Relaxed structures from a DFT study of Rh on B's site in BN (P63/mmc)

They can include metastable forms and reference structures, such as a clean host or a free molecule. Learned potentials proposed many of the starting structures, and made any amorphous part.

A periodic cell (B47N48Rh), relaxed in r2SCAN+rVV10:
96
Lattice="3.7508 -6.4965 6.5286 -7.5016 0 6.5286 -5.001 -8.662 0" pbc="T T T"
B -1.261 -0.737 1.346
B -2.506 -2.899 1.523
N -3.755 -3.608 1.617
N -1.252 -3.613 1.592
B -0.001 -2.886 1.587
N -0.004 -1.442 1.561
B -3.731 -9.407 1.701
B -1.259 -5.055 1.7
B -3.758 -5.047 1.85
B -2.499 -7.228 1.869
N -2.504 -5.777 1.854
N -3.658 -8.036 2.052
N -5.033 -5.644 2.051
Rh -5.345 -7.419 2.82
N -8.746 -9.381 4.835
N 0.002 -7.218 4.845
B 0.001 -5.774 4.849
N 1.251 -5.055 4.824
B -3.748 -12.277 4.863
N -2.5 -11.553 4.881
N -4.996 -11.547 4.883
B -7.499 -10.102 4.852
B -4.988 -10.11 4.934
B -2.495 -10.112 4.932
N -6.238 -9.375 4.888
N -1.25 -9.384 4.901
B -8.754 -7.939 4.856
B -1.243 -7.941 4.911
N -7.493 -7.211 4.905
N -1.247 -5.047 4.887
B -6.253 -3.601 4.928
B -3.747 -3.599 4.921
B -1.247 -3.606 4.876
N -4.999 -2.883 4.897
N -2.496 -2.879 4.87
B -5.002 -1.441 4.852
N -3.743 -9.385 5.002
B -6.245 -7.934 4.989
B -3.719 -7.943 5.049
N -2.487 -7.212 4.997
B -7.503 -5.762 4.953
B -2.492 -5.767 4.963
N -6.251 -5.043 5.013
N -3.741 -5.04 5.006
N -4.974 -7.199 5.095
B -4.99 -5.742 5.058
N -2.561 -14.473 7.735
B -3.764 -13.714 7.882
N 1.239 -7.961 7.899
B -0.002 -7.218 7.941
N -0.018 -5.771 7.909
N -1.25 -7.931 8.047
B -1.254 -5.046 8.031
N -6.244 -12.265 8.074
N -3.747 -12.272 8.1
B -7.492 -11.543 8.107
B -4.992 -11.546 8.104
N -9.98 -10.117 8.109
N -7.488 -10.101 8.13
N -4.993 -10.1 8.136
N -2.504 -10.079 8.115
B -6.241 -9.379 8.144
B -3.749 -9.366 8.118
B -1.247 -9.373 8.107
N -6.246 -7.935 8.148
N -3.751 -7.924 8.124
B -4.999 -7.205 8.15
B -2.497 -7.208 8.091
N -5 -5.764 8.149
N -2.502 -5.767 8.095
B -3.748 -5.045 8.127
N -6.249 -3.606 8.146
N -3.741 -3.605 8.112
B -4.993 -2.891 8.114
B -2.506 -11.518 8.237
B -8.739 -9.382 8.154
N -8.742 -7.94 8.206
B -7.498 -7.213 8.184
N -7.504 -5.77 8.195
B -6.253 -5.046 8.165
N -8.75 -13.717 11.339
N -5.002 -7.223 11.335
B -7.504 -14.438 11.363
N -6.248 -13.716 11.38
B -8.753 -12.278 11.386
B -6.254 -12.273 11.402
N -7.502 -11.554 11.394
N -5.001 -11.55 11.431
B -7.504 -10.111 11.398
B -5.005 -10.105 11.403
N -6.255 -9.387 11.372
N -3.754 -9.385 11.401
B -6.251 -7.943 11.356
B -3.752 -7.941 11.362
N -2.5 -7.219 11.363
B -4.998 -5.777 11.353

A periodic cell (B47N48Rh, charge +2), relaxed in r2SCAN+rVV10:
96
Lattice="3.7508 -6.4965 6.5286 -7.5016 0 6.5286 -5.001 -8.662 0" pbc="T T T"
N -3.753 -3.594 1.519
B -2.498 -2.892 1.509
N -2.517 -1.455 1.485
B -3.727 -9.442 1.645
B -3.718 -5.017 1.643
B -1.239 -5.049 1.604
N -1.251 -3.61 1.562
B 0.003 -2.902 1.591
N -0.001 -1.449 1.63
B -1.268 -0.774 1.582
N -6.368 -8.002 1.708
B -2.443 -7.207 1.659
N -2.496 -5.772 1.664
N -3.628 -8.013 1.803
N -5.006 -5.637 1.803
Rh -5.028 -7.236 2.763
B -3.746 -12.275 4.893
N -5 -11.55 4.909
N -2.498 -11.551 4.898
B -7.513 -10.112 4.913
B -4.999 -10.12 4.949
B -2.488 -10.116 4.909
N -8.751 -9.382 4.89
N -1.249 -9.385 4.879
B -8.767 -7.943 4.909
B -1.235 -7.946 4.895
N -5 -7.218 4.892
N -2.495 -7.216 4.947
N 0.002 -7.218 4.864
B -7.515 -5.764 4.945
B -2.489 -5.767 4.943
B 0.005 -5.776 4.879
N -1.249 -5.052 4.9
N 1.251 -5.052 4.882
B -6.257 -3.594 4.907
B -3.751 -3.596 4.918
B -1.25 -3.609 4.903
N -5.002 -2.887 4.891
N -2.5 -2.886 4.902
B -5.005 -1.441 4.876
N -6.251 -9.387 4.953
N -3.748 -9.388 4.953
B -6.296 -7.965 5.005
B -3.704 -7.966 4.996
N -7.504 -7.216 4.95
B -5.002 -5.721 5
N -6.255 -5.049 4.955
N -3.748 -5.048 4.959
B -0.014 -7.22 8.034
N -0.03 -5.776 8.048
B -3.814 -13.699 8.132
N -6.256 -12.269 8.127
B -7.505 -11.55 8.131
B -5.018 -11.539 8.142
N -9.982 -10.127 8.095
N -7.496 -10.107 8.127
N -5.005 -10.101 8.125
N -2.512 -10.08 8.078
B -8.738 -9.393 8.112
B -6.252 -9.38 8.129
B -3.765 -9.367 8.099
B -1.255 -9.369 8.059
N -8.727 -7.947 8.101
N -6.247 -7.939 8.111
N -3.757 -7.931 8.089
N -1.259 -7.934 8.05
B -7.485 -7.213 8.12
B -5.003 -7.212 8.13
B -2.509 -7.211 8.088
N -7.5 -5.772 8.133
N -5.005 -5.774 8.13
N -2.512 -5.773 8.104
B -6.249 -5.052 8.141
B -3.756 -5.053 8.131
B -1.275 -5.047 8.092
N -6.253 -3.612 8.133
N -3.748 -3.614 8.127
B -4.994 -2.908 8.117
N -3.762 -12.264 8.186
B -2.54 -11.503 8.18
B -7.506 -14.438 11.411
N -8.752 -13.715 11.426
N -6.253 -13.716 11.422
B -8.748 -12.274 11.417
B -6.255 -12.273 11.415
N -7.5 -11.55 11.407
N -5.002 -11.548 11.428
B -7.497 -10.108 11.392
B -5.002 -10.101 11.401
N -6.25 -9.384 11.38
N -3.751 -9.38 11.403
B -6.248 -7.941 11.38
B -3.753 -7.936 11.39
N -5.001 -7.217 11.387
N -2.5 -7.219 11.399
B -5 -5.776 11.405

A periodic cell (B47N48Rh, charge -2), relaxed in r2SCAN+rVV10:
96
Lattice="3.7508 -6.4965 6.5286 -7.5016 0 6.5286 -5.001 -8.662 0" pbc="T T T"
N -3.684 -8.023 1.201
B -3.789 -5.049 1.343
N -2.504 -5.792 1.402
B -3.725 -9.377 1.53
B -1.267 -5.07 1.543
N -3.739 -3.59 1.482
N -1.25 -3.62 1.607
B -2.496 -2.881 1.572
B 0 -2.884 1.656
N 0.009 -1.453 1.707
N -2.492 -1.442 1.651
B -1.236 -0.708 1.837
N -6.315 -7.993 2.17
Rh -4.689 -7.073 2.851
B -3.779 -7.962 4.699
B -5.027 -5.789 4.708
N -1.254 -9.385 4.844
B -1.257 -7.937 4.845
N -2.493 -7.215 4.807
N -3.744 -5.049 4.821
B -3.747 -12.275 4.938
N -2.501 -11.558 4.892
B -7.501 -10.108 4.949
B -2.51 -10.115 4.877
N -8.752 -9.383 4.918
N -3.752 -9.413 4.905
B -8.757 -7.936 4.924
N 0.002 -7.217 4.897
B -7.507 -5.764 4.907
B -2.5 -5.777 4.857
B 0.004 -5.775 4.928
N -1.247 -5.055 4.927
N 1.254 -5.056 4.939
N -6.274 -5.038 4.867
B -6.258 -3.61 4.866
B -3.75 -3.618 4.86
B -1.249 -3.613 4.944
N -5.001 -2.887 4.857
N -2.499 -2.889 4.924
B -5.002 -1.446 4.884
N -5.002 -11.56 4.966
B -4.995 -10.114 4.962
N -6.254 -9.392 5.003
B -6.27 -7.948 4.979
N -7.512 -7.212 4.966
N -5.019 -7.225 4.999
N -1.271 -12.191 7.754
B -10.011 -7.274 7.882
B -2.464 -11.546 8.052
N -2.503 -10.082 8.119
B -8.742 -9.402 8.124
B -1.244 -9.381 8.079
N -8.725 -7.96 8.056
N -1.245 -7.936 8.13
B -7.495 -7.234 8.118
B -2.492 -7.221 8.142
N -7.503 -5.787 8.125
N -2.495 -5.78 8.144
B -6.256 -5.06 8.147
N -6.24 -12.282 8.203
N -3.735 -12.273 8.249
B -7.488 -11.564 8.184
B -4.975 -11.565 8.214
N -9.978 -10.142 8.155
N -7.487 -10.122 8.173
N -4.991 -10.113 8.184
B -6.238 -9.398 8.172
B -3.743 -9.38 8.161
N -6.24 -7.951 8.165
N -3.747 -7.936 8.161
B -4.995 -7.224 8.158
B 0.012 -7.219 8.176
N -5.002 -5.783 8.155
N 0.01 -5.779 8.206
B -3.746 -5.066 8.155
B -1.235 -5.063 8.176
N -6.249 -3.622 8.165
N -3.737 -3.628 8.17
B -4.99 -2.906 8.176
B -3.717 -13.725 8.378
N -8.752 -13.717 11.398
N -6.252 -13.71 11.412
B -8.753 -12.278 11.447
B -6.258 -12.268 11.414
N -7.504 -11.546 11.391
N -5.01 -11.542 11.419
B -7.508 -10.103 11.392
B -5.004 -10.101 11.416
N -6.254 -9.379 11.406
N -3.756 -9.377 11.421
B -6.251 -7.936 11.433
B -3.748 -7.936 11.43
N -5 -7.217 11.447
N -2.498 -7.22 11.407
B -7.505 -14.435 11.457
B -4.993 -5.772 11.45

A periodic cell (B47N48Rh, charge -2, atomic moments summing to 1.6 μB), relaxed in r2SCAN+rVV10:
96
Lattice="3.7508 -6.4965 6.5286 -7.5016 0 6.5286 -5.001 -8.662 0" pbc="T T T"
N -3.668 -7.99 1.094
B -2.502 -2.887 1.439
N -2.491 -5.772 1.485
B -1.256 -5.06 1.528
N -1.246 -3.613 1.509
B 0.002 -2.879 1.527
N 0.001 -1.454 1.487
B -3.759 -5.035 1.601
B -1.27 -0.724 1.604
N -6.343 -8.037 1.933
N -4.962 -5.646 1.935
Rh -4.576 -7.463 2.873
B -3.755 -7.939 4.837
B -5.006 -1.44 4.849
B -3.752 -12.271 4.946
N -2.503 -11.553 4.933
B -7.504 -10.102 4.921
N -8.757 -9.381 4.87
N -1.256 -9.381 4.895
B -8.76 -7.934 4.871
B -1.254 -7.932 4.924
N -7.515 -7.213 4.916
N 0.002 -7.214 4.895
B -7.509 -5.771 4.892
B -5.009 -5.766 4.948
B 0 -5.772 4.922
N 1.249 -5.052 4.911
N -6.262 -5.044 4.913
N -1.248 -5.048 4.944
B -6.257 -3.607 4.867
B -3.754 -3.61 4.911
B -1.252 -3.607 4.946
N -5.005 -2.885 4.863
N -2.503 -2.885 4.92
N -5.004 -11.553 4.971
B -5.001 -10.108 4.995
B -2.51 -10.108 4.951
N -6.258 -9.388 4.992
N -3.754 -9.403 5.008
B -6.263 -7.938 4.956
N -2.485 -7.206 4.987
B -2.498 -5.774 4.969
N -3.749 -5.044 4.975
N -5.022 -7.205 5.075
B -11.233 -9.365 7.941
B -10.01 -7.246 7.943
N 0.006 -10.086 7.966
B -1.249 -9.383 8.042
N 1.235 -7.956 7.971
N -1.257 -7.937 8.05
B -0.001 -7.22 8.043
N -9.983 -10.127 8.102
N -2.504 -10.092 8.114
B -8.743 -9.39 8.13
B -3.742 -9.383 8.138
N -8.726 -7.948 8.11
N -3.75 -7.937 8.133
B -7.493 -7.226 8.144
B -2.499 -7.22 8.099
N -7.493 -5.78 8.113
N -2.503 -5.777 8.128
N -0.014 -5.778 8.114
B -6.251 -5.053 8.131
B -1.246 -5.06 8.142
N -6.243 -3.614 8.109
B -4.991 -2.892 8.139
N -6.241 -12.277 8.193
B -7.488 -11.556 8.183
B -4.974 -11.565 8.236
N -7.488 -10.114 8.183
N -4.991 -10.112 8.195
B -6.238 -9.393 8.184
N -6.238 -7.947 8.176
B -4.995 -7.22 8.155
N -4.999 -5.777 8.159
B -3.747 -5.058 8.156
N -3.739 -3.618 8.17
B -3.73 -13.75 8.312
N -3.738 -12.279 8.335
B -2.46 -11.549 8.312
B -7.509 -14.433 11.419
N -8.758 -13.712 11.375
N -6.257 -13.709 11.371
B -8.757 -12.275 11.425
B -6.26 -12.269 11.395
N -7.508 -11.546 11.399
N -5.009 -11.543 11.395
B -7.511 -10.102 11.406
B -5.008 -10.102 11.386
N -6.257 -9.38 11.384
N -3.756 -9.38 11.374
B -6.252 -7.935 11.404
B -3.753 -7.936 11.378
N -5.002 -7.215 11.388
N -2.504 -7.218 11.358
B -5 -5.77 11.415

A periodic cell (B47N48Rh, charge -4), relaxed in r2SCAN+rVV10:
96
Lattice="3.7508 -6.4965 6.5286 -7.5016 0 6.5286 -5.001 -8.662 0" pbc="T T T"
B -1.295 -0.7 1.232
N -0.002 -1.422 1.317
N -2.493 -5.784 1.389
B -3.787 -5.063 1.433
B -0.006 -2.852 1.542
B -1.267 -5.057 1.553
N -3.745 -3.595 1.576
N -1.25 -3.6 1.585
B -2.506 -2.876 1.622
N -2.498 -1.44 1.656
Rh -4.981 -7.033 3.026
B -6.237 -7.933 4.698
B -3.765 -7.937 4.702
B -4.999 -5.801 4.702
N -5.005 -11.558 4.838
B -5.004 -10.114 4.803
B -2.508 -10.124 4.84
N -6.258 -9.406 4.807
N -3.749 -9.412 4.794
N -7.517 -7.21 4.848
B -3.75 -12.29 4.922
N -2.503 -11.56 4.889
B -7.503 -10.101 4.881
N -1.25 -9.387 4.86
B -8.762 -7.918 4.948
B -1.247 -7.936 4.907
N -2.48 -7.217 4.89
B -7.503 -5.771 4.855
B -2.499 -5.776 4.915
N -1.245 -5.053 4.921
N -6.269 -5.039 4.883
N -3.732 -5.041 4.929
B -6.259 -3.616 4.864
B -3.75 -3.618 4.908
B -1.249 -3.612 4.888
N -5.002 -2.889 4.879
N -2.498 -2.888 4.908
N -8.756 -9.381 4.955
N 0.008 -7.218 4.99
B 0.018 -5.764 4.986
B -5.02 -1.437 4.961
N -5.002 -7.248 5.078
N 1.24 -5.043 5.053
N -6.252 -0.735 5.073
B 2.496 -5.762 5.585
N -2.739 -14.561 7.205
N -11.023 -8.066 7.214
B -3.764 -13.756 7.802
B -11.212 -9.366 7.764
B -9.997 -7.256 7.805
N -3.764 -12.283 7.905
N -1.253 -12.221 7.879
B -2.47 -11.56 7.945
B -4.986 -11.564 8.1
N -2.515 -10.089 8.077
N -6.253 -12.271 8.216
N -10.006 -10.103 8.194
N -7.5 -10.104 8.25
N -5 -10.106 8.161
B -8.755 -9.379 8.217
B -6.246 -9.383 8.228
B -3.749 -9.374 8.155
B -1.254 -9.387 8.151
N -8.747 -7.937 8.202
N -3.758 -7.929 8.243
B -7.508 -7.214 8.232
B 0 -7.217 8.225
N -7.503 -5.768 8.184
N -0.006 -5.773 8.221
B -6.259 -5.038 8.229
N -6.258 -3.592 8.192
B -7.499 -11.548 8.264
N -6.252 -7.937 8.259
N -1.256 -7.938 8.255
B -5.005 -7.206 8.264
B -2.503 -7.213 8.28
N -5.009 -5.763 8.283
N -2.506 -5.771 8.314
B -1.247 -5.055 8.279
B -3.755 -5.048 8.316
N -3.752 -3.603 8.297
B -5.005 -2.874 8.251
N -7.503 -11.551 11.431
N -5.005 -11.542 11.366
B -7.505 -10.118 11.396
B -5.001 -10.103 11.362
N -6.254 -9.384 11.381
N -3.756 -9.381 11.361
B -6.254 -12.279 11.46
B -6.228 -7.932 11.493
B -3.749 -7.925 11.504
N -6.24 -13.695 11.588
B -8.754 -12.317 11.551
N -4.997 -7.232 11.597
N -8.75 -13.699 11.736
B -7.493 -14.422 12.113

A periodic cell (B47N48Rh, charge -3, atomic moments summing to 0.9 μB), relaxed in r2SCAN+rVV10:
96
Lattice="3.7508 -6.4965 6.5286 -7.5016 0 6.5286 -5.001 -8.662 0" pbc="T T T"
N -0.006 -1.448 1.296
B -1.287 -0.697 1.289
N -2.509 -5.777 1.499
B -0.008 -2.865 1.534
B -1.273 -5.053 1.589
B -3.782 -5.046 1.6
N -3.749 -3.58 1.591
N -1.256 -3.601 1.598
B -2.507 -2.869 1.621
N -2.501 -1.435 1.659
N -5.002 -5.693 1.76
Rh -4.884 -7.667 2.537
B -3.739 -7.947 4.494
B -6.262 -7.942 4.605
N -7.517 -7.21 4.745
N -5.007 -7.215 4.691
N -2.482 -7.212 4.747
B -5.004 -5.764 4.722
B -5.002 -10.107 4.82
N -6.261 -9.396 4.801
N -3.751 -9.401 4.779
B -7.51 -5.775 4.772
B -2.493 -5.783 4.803
N -3.751 -5.055 4.796
N -6.254 -5.05 4.768
B -6.258 -3.602 4.814
B -3.758 -3.61 4.846
N -5.012 -11.549 4.896
B -7.511 -10.097 4.875
B -2.507 -10.115 4.862
N -8.759 -9.376 4.949
N -1.248 -9.38 4.856
B -8.767 -7.917 4.929
B -1.243 -7.931 4.857
N -1.252 -5.048 4.889
B -1.256 -3.607 4.893
N -5.004 -2.886 4.857
N -2.511 -2.887 4.89
B -3.753 -12.277 4.991
N -2.505 -11.548 4.964
N 0.006 -7.212 4.988
B 0.014 -5.76 4.996
B -5.025 -1.427 4.971
N -9.984 -7.196 5.106
N 1.231 -5.033 5.117
N -6.25 -0.724 5.109
B 2.496 -5.751 5.618
N -2.7 -14.525 7.282
N -11.053 -8.041 7.271
B -3.762 -13.741 7.868
B -11.222 -9.36 7.853
B -10.01 -7.246 7.898
N -3.748 -12.278 8.022
B -4.983 -11.555 8.14
B -2.472 -11.548 8.119
N -2.511 -10.077 8.097
B -3.749 -9.368 8.142
N -6.251 -12.262 8.22
N -10.002 -10.105 8.221
N -5 -10.1 8.168
B -8.755 -9.378 8.235
B -6.248 -9.379 8.223
B -1.254 -9.369 8.151
N -8.749 -7.936 8.222
N -6.252 -7.932 8.239
N -3.76 -7.923 8.202
N -1.259 -7.923 8.226
B -7.511 -7.212 8.232
B -5.005 -7.202 8.241
B -2.506 -7.204 8.247
B -0.001 -7.209 8.211
N -7.508 -5.766 8.178
N -0.011 -5.767 8.22
B -6.262 -5.037 8.221
N -6.258 -3.596 8.186
B -7.5 -11.544 8.263
N -7.499 -10.101 8.252
N -5.01 -5.76 8.259
N -2.506 -5.763 8.289
B -3.755 -5.043 8.3
B -1.249 -5.045 8.27
N -3.753 -3.602 8.291
B -5.005 -2.872 8.252
N -4.999 -11.539 11.357
B -7.501 -10.109 11.426
B -4.998 -10.097 11.37
N -6.248 -9.378 11.408
N -3.75 -9.375 11.359
B -6.25 -12.276 11.494
N -7.496 -11.542 11.487
B -6.226 -7.925 11.52
B -3.749 -7.915 11.538
B -8.751 -12.301 11.598
N -4.997 -7.221 11.645
N -8.751 -13.683 11.787
B -7.495 -14.412 12.143

A periodic cell (B47N48Rh, charge -1, atomic moments summing to 0.8 μB), relaxed in r2SCAN+rVV10:
96
Lattice="3.7508 -6.4965 6.5286 -7.5016 0 6.5286 -5.001 -8.662 0" pbc="T T T"
N -3.693 -7.997 1.189
N -2.501 -5.783 1.48
B -1.258 -5.064 1.528
N -1.251 -3.617 1.542
B -2.499 -2.882 1.483
N -2.503 -1.448 1.53
B -3.764 -5.029 1.567
B 0 -2.892 1.565
N 0.003 -1.46 1.576
B -1.254 -0.736 1.723
N -4.978 -5.647 1.847
N -6.315 -8.043 2.117
Rh -4.602 -7.406 2.858
N -1.256 -9.382 4.848
B -1.257 -7.94 4.824
N -2.512 -7.212 4.821
N -0.005 -7.217 4.833
B -3.75 -12.274 4.937
N -2.501 -11.554 4.92
B -7.502 -10.103 4.942
B -2.505 -10.112 4.933
N -8.751 -9.38 4.885
B -3.772 -7.959 4.889
B -8.758 -7.935 4.9
B -7.507 -5.767 4.932
B -2.505 -5.768 4.888
B -0.001 -5.774 4.875
N -1.252 -5.053 4.894
N 1.249 -5.055 4.895
N -6.26 -5.04 4.942
N -3.752 -5.044 4.943
B -6.254 -3.601 4.881
B -3.752 -3.605 4.901
B -1.252 -3.61 4.932
N -5.001 -2.883 4.867
N -2.5 -2.885 4.916
B -5.001 -1.439 4.852
N -5.003 -11.556 4.976
B -5.004 -10.115 5.025
N -6.255 -9.387 5.039
N -3.753 -9.405 5.023
B -6.276 -7.943 5.03
N -7.513 -7.211 4.973
B -5.013 -5.759 4.965
N -5.027 -7.206 5.082
B -10 -7.242 7.875
N -9.986 -10.135 8.032
N 0.006 -10.079 7.978
B -11.237 -9.392 7.96
B -8.745 -9.397 8.04
N -8.73 -7.953 7.977
N -7.494 -10.116 8.136
N -2.506 -10.082 8.119
B -3.748 -9.378 8.145
B -1.25 -9.374 8.051
N -6.244 -7.948 8.139
N -3.751 -7.934 8.13
N -1.251 -7.929 8.066
B -7.494 -7.229 8.074
B -4.998 -7.22 8.143
B -2.498 -7.216 8.112
B 0.006 -7.215 8.109
N -7.499 -5.784 8.088
N -5 -5.779 8.142
N -2.493 -5.775 8.132
B -6.252 -5.059 8.119
B -3.744 -5.06 8.146
N -6.247 -3.621 8.108
N -3.741 -3.622 8.146
B -4.992 -2.903 8.106
N -6.24 -12.276 8.21
B -7.491 -11.559 8.165
N -4.995 -10.112 8.195
B -6.243 -9.395 8.156
N 0.012 -5.775 8.2
B -1.234 -5.057 8.177
B -4.978 -11.562 8.26
B -2.473 -11.532 8.3
B -3.715 -13.733 8.417
N -3.734 -12.274 8.384
B -7.505 -14.432 11.395
N -8.753 -13.712 11.366
N -6.253 -13.709 11.383
B -8.752 -12.274 11.411
B -6.254 -12.267 11.4
N -7.504 -11.546 11.391
N -5.004 -11.542 11.416
B -7.505 -10.103 11.383
B -5.003 -10.101 11.393
N -6.253 -9.379 11.371
N -3.753 -9.377 11.385
B -6.252 -7.936 11.375
B -3.75 -7.934 11.374
N -5.002 -7.215 11.379
N -2.499 -7.216 11.356
B -4.998 -5.771 11.397

A periodic cell (B47N48Rh, charge +1, atomic moments summing to 0.8 μB), relaxed in r2SCAN+rVV10:
96
Lattice="3.7508 -6.4965 6.5286 -7.5016 0 6.5286 -5.001 -8.662 0" pbc="T T T"
B -1.264 -0.761 1.443
B -2.499 -2.897 1.516
N -3.75 -3.6 1.574
N -1.249 -3.612 1.581
B 0.003 -2.896 1.586
N 0 -1.448 1.583
B -3.727 -9.423 1.663
B -1.244 -5.052 1.661
B -2.468 -7.212 1.764
N -2.497 -5.771 1.767
B -3.734 -5.031 1.75
N -3.637 -8.02 1.917
N -5.018 -5.633 1.924
Rh -5.191 -7.33 2.771
B -3.746 -12.273 4.879
N -2.497 -11.55 4.891
N -4.999 -11.548 4.896
B -7.509 -10.109 4.887
B -4.993 -10.115 4.949
B -2.49 -10.112 4.923
N -8.749 -9.381 4.861
N -6.247 -9.382 4.937
N -1.247 -9.385 4.893
B -8.761 -7.942 4.886
B -1.239 -7.943 4.907
N -7.498 -7.216 4.944
N 0.002 -7.217 4.858
B 0.003 -5.774 4.865
N 1.251 -5.051 4.855
N -1.249 -5.049 4.894
B -6.254 -3.599 4.919
B -3.751 -3.6 4.92
B -1.249 -3.607 4.889
N -5.001 -2.885 4.893
N -2.5 -2.884 4.884
B -5.005 -1.441 4.861
N -3.745 -9.387 4.981
B -6.275 -7.954 5.042
B -3.714 -7.954 5.03
N -4.991 -7.212 5.001
N -2.491 -7.215 4.977
B -7.507 -5.764 4.957
B -2.492 -5.769 4.957
B -4.996 -5.736 5.037
N -6.252 -5.047 4.99
N -3.745 -5.046 4.986
N 1.237 -7.958 7.942
N -2.594 -14.485 7.962
B -3.798 -13.701 7.985
N -1.252 -7.935 8.049
B -0.008 -7.219 7.976
N -0.027 -5.774 7.96
N -6.254 -12.268 8.093
N -3.758 -12.264 8.131
B -7.5 -11.546 8.115
B -5.011 -11.539 8.117
N -9.983 -10.124 8.097
N -7.497 -10.104 8.126
N -5.002 -10.098 8.129
N -2.51 -10.075 8.101
B -8.742 -9.386 8.131
B -6.251 -9.381 8.137
B -3.76 -9.366 8.111
B -1.25 -9.374 8.088
N -6.244 -7.938 8.132
N -3.752 -7.928 8.111
B -4.999 -7.209 8.144
B -2.5 -7.213 8.092
N -5.003 -5.77 8.143
N -2.506 -5.773 8.1
B -3.751 -5.052 8.129
B -1.267 -5.047 8.054
N -6.248 -3.61 8.139
N -3.744 -3.613 8.117
B -4.991 -2.901 8.112
B -2.527 -11.505 8.205
N -8.734 -7.942 8.155
B -7.49 -7.215 8.157
N -7.499 -5.774 8.172
B -6.25 -5.05 8.156
B -7.505 -14.437 11.383
N -8.751 -13.715 11.382
N -6.25 -13.715 11.398
B -8.749 -12.275 11.401
B -6.253 -12.272 11.407
N -7.499 -11.55 11.4
N -4.999 -11.549 11.43
B -7.497 -10.108 11.396
B -5.001 -10.103 11.402
N -6.249 -9.384 11.377
N -3.751 -9.382 11.403
B -6.25 -7.941 11.369
B -3.752 -7.938 11.374
N -5.001 -7.218 11.364
N -2.5 -7.218 11.376
B -5 -5.774 11.375

A periodic cell (B47N48Rh, charge -1, atomic moments summing to 0.8 μB), relaxed in r2SCAN+rVV10:
96
Lattice="3.7508 -6.4965 6.5286 -7.5016 0 6.5286 -5.001 -8.662 0" pbc="T T T"
N -3.664 -7.97 1.168
B -2.5 -2.893 1.53
B 0.01 -2.877 1.545
N -2.517 -1.464 1.485
N 0.013 -1.442 1.457
B -1.271 -0.717 1.49
N -6.326 -7.992 1.603
N -2.485 -5.774 1.596
B -1.247 -5.053 1.596
N -3.746 -3.603 1.571
N -1.24 -3.606 1.581
B -3.74 -5.045 1.736
N -4.956 -5.672 2.093
Rh -4.724 -7.49 2.8
N -8.755 -9.37 4.836
B -5.004 -1.43 4.827
B -3.752 -12.257 4.881
N -5.003 -11.532 4.897
N -2.503 -11.532 4.871
B -7.506 -10.09 4.879
B -5.008 -10.092 4.907
B -2.504 -10.09 4.871
N -6.259 -9.37 4.931
N -3.759 -9.366 4.876
N -1.254 -9.368 4.863
B -8.761 -7.924 4.855
B -6.271 -7.922 4.922
B -3.747 -7.908 4.859
B -1.248 -7.923 4.898
N -7.516 -7.2 4.919
N 0.001 -7.201 4.868
B -7.51 -5.757 4.927
B 0.002 -5.758 4.885
N -1.247 -5.033 4.914
N 1.25 -5.036 4.866
B -6.257 -3.59 4.898
B -3.753 -3.592 4.914
B -1.252 -3.592 4.902
N -5.004 -2.874 4.868
N -2.503 -2.871 4.888
N -5.021 -7.187 5.002
N -2.489 -7.193 4.967
B -2.496 -5.753 4.965
B -5.01 -5.737 4.991
N -6.261 -5.029 4.975
N -3.749 -5.032 4.998
B -11.222 -9.379 7.852
N -9.976 -10.123 7.967
B -8.734 -9.386 8.037
N -8.718 -7.943 8.043
B -9.989 -7.232 7.971
B -7.487 -11.552 8.144
N -7.487 -10.109 8.127
B -1.247 -9.387 8.131
N -3.745 -7.945 8.145
N -1.255 -7.944 8.105
B -7.483 -7.22 8.121
B -2.497 -7.222 8.132
B -0.004 -7.222 8.072
N -7.49 -5.775 8.133
N -2.504 -5.778 8.148
N -0.023 -5.781 8.106
B -6.246 -5.051 8.14
B -1.253 -5.057 8.144
N -6.24 -3.608 8.108
N -3.738 -3.613 8.138
B -4.986 -2.891 8.076
B -3.747 -13.738 8.189
N -6.242 -12.273 8.167
B -4.978 -11.561 8.22
N -4.99 -10.112 8.19
N -2.492 -10.112 8.179
B -6.236 -9.389 8.158
B -3.737 -9.393 8.165
N -6.234 -7.944 8.155
B -4.99 -7.221 8.158
N -4.995 -5.776 8.155
B -3.746 -5.055 8.155
N -3.741 -12.28 8.309
B -2.471 -11.568 8.37
N -8.756 -13.699 11.347
N -2.502 -7.207 11.336
B -7.509 -14.421 11.376
N -6.256 -13.7 11.354
B -8.755 -12.261 11.384
B -6.257 -12.259 11.387
N -7.505 -11.535 11.383
N -5.007 -11.534 11.416
B -7.505 -10.092 11.386
B -5.005 -10.092 11.395
N -6.254 -9.371 11.377
N -3.755 -9.368 11.384
B -6.251 -7.926 11.382
B -3.752 -7.924 11.361
N -5.002 -7.205 11.367
B -4.999 -5.759 11.386
